Relaxed structures: Cd3Hg3Se5Te

In Cd3Hg3Se5Te, every Cd atom was replaced by Mg or Zn. Each began in the structure of Cd3Hg3Se5Te, and the atoms and the lattice relaxed within its symmetry.

Cd3Hg3Se5Te (P3m1), relaxed in PBEsol (VASP):
{"group": "P3m1", "cell": {"a": 4.373, "c": 21.41}, "sites": [["Cd", "1a", 0, 0, 0.3316], ["Cd", "1a", 0, 0, 0.8429], ["Cd", "1b", "1/3", "2/3", 0.0054], ["Hg", "1b", "1/3", "2/3", 0.4945], ["Hg", "1c", "2/3", "1/3", 0.1681], ["Hg", "1c", "2/3", "1/3", 0.658], ["Se", "1a", 0, 0, 0.2082], ["Se", "1b", "1/3", "2/3", 0.3701], ["Se", "1b", "1/3", "2/3", 0.8814], ["Se", "1c", "2/3", "1/3", 0.0435], ["Se", "1c", "2/3", "1/3", 0.5352], ["Te", "1a", 0, 0, 0.7112]]}

Cd3Hg3Se5Te (P3m1), relaxed in SG4 (VASP):
{"group": "P3m1", "cell": {"a": 4.373, "c": 21.411}, "sites": [["Cd", "1a", 0, 0, 0.3316], ["Cd", "1a", 0, 0, 0.843], ["Cd", "1b", "1/3", "2/3", 0.0054], ["Hg", "1b", "1/3", "2/3", 0.4945], ["Hg", "1c", "2/3", "1/3", 0.1682], ["Hg", "1c", "2/3", "1/3", 0.6579], ["Se", "1a", 0, 0, 0.2081], ["Se", "1b", "1/3", "2/3", 0.3702], ["Se", "1b", "1/3", "2/3", 0.8814], ["Se", "1c", "2/3", "1/3", 0.0435], ["Se", "1c", "2/3", "1/3", 0.5351], ["Te", "1a", 0, 0, 0.7111]]}

Cd3Hg3Se5Te (P3m1), relaxed in LDA (SIESTA):
{"group": "P3m1", "cell": {"a": 4.357, "c": 21.319}, "sites": [["Cd", "1a", 0, 0, 0.3313], ["Cd", "1a", 0, 0, 0.8439], ["Cd", "1b", "1/3", "2/3", 0.0054], ["Hg", "1b", "1/3", "2/3", 0.4938], ["Hg", "1c", "2/3", "1/3", 0.1679], ["Hg", "1c", "2/3", "1/3", 0.6583], ["Se", "1a", 0, 0, 0.208], ["Se", "1b", "1/3", "2/3", 0.3694], ["Se", "1b", "1/3", "2/3", 0.8818], ["Se", "1c", "2/3", "1/3", 0.0431], ["Se", "1c", "2/3", "1/3", 0.535], ["Te", "1a", 0, 0, 0.7122]]}

Mg3Hg3Se5Te (P3m1), relaxed in SG4 (VASP):
{"group": "P3m1", "cell": {"a": 4.33, "c": 21.033}, "sites": [["Hg", "1b", "1/3", "2/3", 0.4916], ["Hg", "1c", "2/3", "1/3", 0.1668], ["Hg", "1c", "2/3", "1/3", 0.6593], ["Mg", "1a", 0, 0, 0.3312], ["Mg", "1a", 0, 0, 0.8488], ["Mg", "1b", "1/3", "2/3", 0.0061], ["Se", "1a", 0, 0, 0.2088], ["Se", "1b", "1/3", "2/3", 0.3647], ["Se", "1b", "1/3", "2/3", 0.8831], ["Se", "1c", "2/3", "1/3", 0.0396], ["Se", "1c", "2/3", "1/3", 0.5346], ["Te", "1a", 0, 0, 0.7154]]}

Mg3Hg3Se5Te (P3m1), relaxed in LDA (SIESTA):
{"group": "P3m1", "cell": {"a": 4.33, "c": 20.969}, "sites": [["Hg", "1b", "1/3", "2/3", 0.4909], ["Hg", "1c", "2/3", "1/3", 0.1668], ["Hg", "1c", "2/3", "1/3", 0.6592], ["Mg", "1a", 0, 0, 0.3315], ["Mg", "1a", 0, 0, 0.849], ["Mg", "1b", "1/3", "2/3", 0.0072], ["Se", "1a", 0, 0, 0.2088], ["Se", "1b", "1/3", "2/3", 0.364], ["Se", "1b", "1/3", "2/3", 0.8837], ["Se", "1c", "2/3", "1/3", 0.0396], ["Se", "1c", "2/3", "1/3", 0.5339], ["Te", "1a", 0, 0, 0.7153]]}

Zn3Hg3Se5Te (P3m1), relaxed in PBEsol (VASP):
{"group": "P3m1", "cell": {"a": 4.195, "c": 20.864}, "sites": [["Hg", "1b", "1/3", "2/3", 0.4877], ["Hg", "1c", "2/3", "1/3", 0.1622], ["Hg", "1c", "2/3", "1/3", 0.6623], ["Se", "1a", 0, 0, 0.2115], ["Se", "1b", "1/3", "2/3", 0.3614], ["Se", "1b", "1/3", "2/3", 0.8847], ["Se", "1c", "2/3", "1/3", 0.0357], ["Se", "1c", "2/3", "1/3", 0.5381], ["Te", "1a", 0, 0, 0.725], ["Zn", "1a", 0, 0, 0.3282], ["Zn", "1a", 0, 0, 0.8509], ["Zn", "1b", "1/3", "2/3", 0.0023]]}

Zn3Hg3Se5Te (P3m1), relaxed in SG4 (VASP):
{"group": "P3m1", "cell": {"a": 4.191, "c": 20.859}, "sites": [["Hg", "1b", "1/3", "2/3", 0.4876], ["Hg", "1c", "2/3", "1/3", 0.1621], ["Hg", "1c", "2/3", "1/3", 0.6622], ["Se", "1a", 0, 0, 0.2115], ["Se", "1b", "1/3", "2/3", 0.3613], ["Se", "1b", "1/3", "2/3", 0.8847], ["Se", "1c", "2/3", "1/3", 0.0356], ["Se", "1c", "2/3", "1/3", 0.5381], ["Te", "1a", 0, 0, 0.7253], ["Zn", "1a", 0, 0, 0.3282], ["Zn", "1a", 0, 0, 0.8512], ["Zn", "1b", "1/3", "2/3", 0.0023]]}

Zn3Hg3Se5Te (P3m1), relaxed in LDA (SIESTA):
{"group": "P3m1", "cell": {"a": 4.185, "c": 20.891}, "sites": [["Hg", "1b", "1/3", "2/3", 0.487], ["Hg", "1c", "2/3", "1/3", 0.162], ["Hg", "1c", "2/3", "1/3", 0.6622], ["Se", "1a", 0, 0, 0.2111], ["Se", "1b", "1/3", "2/3", 0.3612], ["Se", "1b", "1/3", "2/3", 0.885], ["Se", "1c", "2/3", "1/3", 0.0358], ["Se", "1c", "2/3", "1/3", 0.5377], ["Te", "1a", 0, 0, 0.7255], ["Zn", "1a", 0, 0, 0.328], ["Zn", "1a", 0, 0, 0.852], ["Zn", "1b", "1/3", "2/3", 0.0025]]}

Mg3Hg3Se5Te (P3m1), held on the lattice of Cd3Hg3Se5Te, relaxed in PBEsol (VASP):
{"group": "P3m1", "cell": {"a": 4.373, "c": 21.41}, "sites": [["Hg", "1b", "1/3", "2/3", 0.492], ["Hg", "1c", "2/3", "1/3", 0.1668], ["Hg", "1c", "2/3", "1/3", 0.6589], ["Mg", "1a", 0, 0, 0.3311], ["Mg", "1a", 0, 0, 0.8476], ["Mg", "1b", "1/3", "2/3", 0.0059], ["Se", "1a", 0, 0, 0.209], ["Se", "1b", "1/3", "2/3", 0.3659], ["Se", "1b", "1/3", "2/3", 0.8832], ["Se", "1c", "2/3", "1/3", 0.0405], ["Se", "1c", "2/3", "1/3", 0.535], ["Te", "1a", 0, 0, 0.7141]]}

Mg3Hg3Se5Te (P3m1), held on the lattice of Cd3Hg3Se5Te, relaxed in SG4 (VASP):
{"group": "P3m1", "cell": {"a": 4.373, "c": 21.411}, "sites": [["Hg", "1b", "1/3", "2/3", 0.4919], ["Hg", "1c", "2/3", "1/3", 0.1668], ["Hg", "1c", "2/3", "1/3", 0.6589], ["Mg", "1a", 0, 0, 0.331], ["Mg", "1a", 0, 0, 0.8478], ["Mg", "1b", "1/3", "2/3", 0.0057], ["Se", "1a", 0, 0, 0.209], ["Se", "1b", "1/3", "2/3", 0.3658], ["Se", "1b", "1/3", "2/3", 0.8832], ["Se", "1c", "2/3", "1/3", 0.0405], ["Se", "1c", "2/3", "1/3", 0.535], ["Te", "1a", 0, 0, 0.7144]]}

Mg3Hg3Se5Te (P3m1), held on the lattice of Cd3Hg3Se5Te, relaxed in LDA (SIESTA):
{"group": "P3m1", "cell": {"a": 4.356, "c": 21.319}, "sites": [["Hg", "1b", "1/3", "2/3", 0.491], ["Hg", "1c", "2/3", "1/3", 0.1668], ["Hg", "1c", "2/3", "1/3", 0.6587], ["Mg", "1a", 0, 0, 0.3311], ["Mg", "1a", 0, 0, 0.8479], ["Mg", "1b", "1/3", "2/3", 0.0067], ["Se", "1a", 0, 0, 0.209], ["Se", "1b", "1/3", "2/3", 0.3652], ["Se", "1b", "1/3", "2/3", 0.8839], ["Se", "1c", "2/3", "1/3", 0.0407], ["Se", "1c", "2/3", "1/3", 0.5344], ["Te", "1a", 0, 0, 0.7146]]}
